Computed properties of Cd3Mg2Se4Te (Cm)

This crystal was modelled from Cd3Zn2Se4Te (Cm; itself made from CdSe by substitution) by replacing Zn by Mg.

Method
The geometry is from PBE (VASP, 450 eV cutoff) under symmetry constraints. Single-point runs followed with the hybrid HSE06@PBE (GPAW) and TPSS (VASP). Values from the machine-learned potential PET-OMat-S follow a separate relaxation.

Computing times, on virtual CPUs of a shared server
Method | k-points | One run
PBE (VASP) | 6×6×6 | not given
TPSS (VASP) | 6×6×6 | not given
HSE06@PBE (GPAW) | 3×3×3 | 7 min on 4 CPUs
PET-OMat-S | n/a | under 1 s on 1 CPU
One run is the wall time to compute the 10-atom cell from scratch, at fixed geometry with those k-points, plus any analysis of its bands, orbitals and charges, which differs between methods.

Spin-orbit coupling is left out of the properties listed below, though the crystal holds Te.

Properties
Band gap (eV): PBE gives 1.04, HSE06@PBE gives 1.79, TPSS gives 1.26
Formation energy (eV/atom): PBE gives −0.813, PET-OMat-S gives −0.815
Volume per atom (Å³): PBE gives 29.90, PET-OMat-S gives 29.96
Bulk modulus (GPa): PET-OMat-S gives 42
Harmonic-mean electron mass (m_e): PBE gives 0.117

In PBE the gap is direct; the valence edge is mainly Te p and Se p; the conduction edge is mainly Cd s and Se s.

Stability
At 0 K, PET-OMat-S finds no imaginary vibration in a supercell of 80 atoms.

Structure
The crystal is monoclinic, Cm (No. 8), with a = 14.556 Å, b = 4.401 Å, c = 10.737 Å, β = 119.6°. Its sites are Mg 2a (0.3864, 0, 0.5796), 2a (0.5995, 0, 0.4045); Se 2a (0.8022, 0, 0.9523), 2a (0.1951, 0, 0.5382), 2a (0.4039, 0, 0.3508), 2a (0.6045, 0, 0.1658); Cd 2a (0.0048, 0, 0.0150), 2a (0.2069, 0, 0.7973), 2a (0.8009, 0, 0.2014); Te 2a (0.9957, 0, 0.7451).